Relaxed structures: TiPd

In TiPd, every Ti atom was replaced by Mn, Zr or Hf. Each began in the structure of TiPd, and the atoms and the lattice relaxed within its symmetry.

MnPd (Pm-3m), spin-polarized, not the ground state, relaxed in optB88-vdW (SIESTA):
{"group": "Pm-3m", "cell": {"a": 3.117}, "sites": [["Mn", "1b", 0.5, 0.5, 0.5], ["Pd", "1a", 0, 0, 0]]}

ZrPd (Pm-3m), unstable to distortion according to a learned potential, relaxed in r2SCAN (VASP):
{"group": "Pm-3m", "cell": {"a": 3.339}, "sites": [["Pd", "1a", 0, 0, 0], ["Zr", "1b", 0.5, 0.5, 0.5]]}

ZrPd (Pm-3m), unstable to distortion according to a learned potential, relaxed in SCAN (VASP):
{"group": "Pm-3m", "cell": {"a": 3.324}, "sites": [["Pd", "1a", 0, 0, 0], ["Zr", "1b", 0.5, 0.5, 0.5]]}

ZrPd (Pm-3m), unstable to distortion according to a learned potential, relaxed in optB88-vdW (SIESTA):
{"group": "Pm-3m", "cell": {"a": 3.346}, "sites": [["Pd", "1a", 0, 0, 0], ["Zr", "1b", 0.5, 0.5, 0.5]]}

HfPd (Pm-3m), unstable to distortion according to a learned potential, relaxed in r2SCAN (VASP):
{"group": "Pm-3m", "cell": {"a": 3.301}, "sites": [["Hf", "1b", 0.5, 0.5, 0.5], ["Pd", "1a", 0, 0, 0]]}

HfPd (Pm-3m), unstable to distortion according to a learned potential, relaxed in SCAN (VASP):
{"group": "Pm-3m", "cell": {"a": 3.277}, "sites": [["Hf", "1b", 0.5, 0.5, 0.5], ["Pd", "1a", 0, 0, 0]]}

HfPd (Pm-3m), unstable to distortion according to a learned potential, relaxed in optB88-vdW (SIESTA):
{"group": "Pm-3m", "cell": {"a": 3.316}, "sites": [["Hf", "1b", 0.5, 0.5, 0.5], ["Pd", "1a", 0, 0, 0]]}

ZrPd (Pm-3m), held on the lattice of TiPd, relaxed in r2SCAN (VASP):
{"group": "Pm-3m", "cell": {"a": 3.16}, "sites": [["Pd", "1a", 0, 0, 0], ["Zr", "1b", 0.5, 0.5, 0.5]]}

ZrPd (Pm-3m), held on the lattice of TiPd, relaxed in PBEsol (VASP):
{"group": "Pm-3m", "cell": {"a": 3.132}, "sites": [["Pd", "1a", 0, 0, 0], ["Zr", "1b", 0.5, 0.5, 0.5]]}

ZrPd (Pm-3m), held on the lattice of TiPd, relaxed in SCAN (VASP):
{"group": "Pm-3m", "cell": {"a": 3.146}, "sites": [["Pd", "1a", 0, 0, 0], ["Zr", "1b", 0.5, 0.5, 0.5]]}

ZrPd (Pm-3m), held on the lattice of TiPd, relaxed in optB88-vdW (SIESTA):
{"group": "Pm-3m", "cell": {"a": 3.168}, "sites": [["Pd", "1a", 0, 0, 0], ["Zr", "1b", 0.5, 0.5, 0.5]]}
